Relaxed structures: Fe6PtGe

In Fe6PtGe, a fraction x of the Ge atoms was replaced by Si. Every composition used one cell of 16 atoms with 2 of these sites, and the atoms and the lattice relaxed.

Fe6PtSi (P4/mmm), spin-polarized, relaxed in PBE (Quantum ESPRESSO):
{"group": "P4/mmm", "cell": {"a": 3.76, "c": 6.853}, "sites": [["Fe", "1c", 0.5, 0.5, 0], ["Fe", "1d", 0.5, 0.5, 0.5], ["Fe", "4i", 0, 0.5, 0.2651], ["Pt", "1a", 0, 0, 0], ["Si", "1b", 0, 0, 0.5]]}
